Relaxed structures: Fe2ZrSi2

Biaxial strain was applied to Fe2ZrSi2 in the (001) plane. Positive strain is tensile. Indices refer to the conventional cell of the ordered crystal (I4/mmm). The atoms and the rest of the lattice relaxed, so that the only stress is the imposed one.

Fe2ZrSi2 (I4/mmm), -2.4% biaxial strain in the (001) plane, relaxed in PBEsol (GPAW):
{"group": "I4/mmm", "cell": {"a": 3.716, "c": 9.567}, "sites": [["Fe", "4d", 0, 0.5, 0.25], ["Si", "4e", 0, 0, 0.3765], ["Zr", "2a", 0, 0, 0]]}

Fe2ZrSi2 (I4/mmm), -1.2% biaxial strain in the (001) plane, relaxed in PBEsol (GPAW):
{"group": "I4/mmm", "cell": {"a": 3.762, "c": 9.438}, "sites": [["Fe", "4d", 0, 0.5, 0.25], ["Si", "4e", 0, 0, 0.3747], ["Zr", "2a", 0, 0, 0]]}

Fe2ZrSi2 (I4/mmm), +1.2% biaxial strain in the (001) plane, relaxed in PBEsol (GPAW):
{"group": "I4/mmm", "cell": {"a": 3.853, "c": 9.2}, "sites": [["Fe", "4d", 0, 0.5, 0.25], ["Si", "4e", 0, 0, 0.3713], ["Zr", "2a", 0, 0, 0]]}

Fe2ZrSi2 (I4/mmm), +2.4% biaxial strain in the (001) plane, relaxed in PBEsol (GPAW):
{"group": "I4/mmm", "cell": {"a": 3.899, "c": 9.09}, "sites": [["Fe", "4d", 0, 0.5, 0.25], ["Si", "4e", 0, 0, 0.3696], ["Zr", "2a", 0, 0, 0]]}

Fe2ZrSi2 (I4/mmm), +2.4% biaxial strain in the (001) plane, other dimensions held, relaxed in PBEsol (GPAW):
{"group": "I4/mmm", "cell": {"a": 3.899, "c": 9.317}, "sites": [["Fe", "4d", 0, 0.5, 0.25], ["Si", "4e", 0, 0, 0.3704], ["Zr", "2a", 0, 0, 0]]}
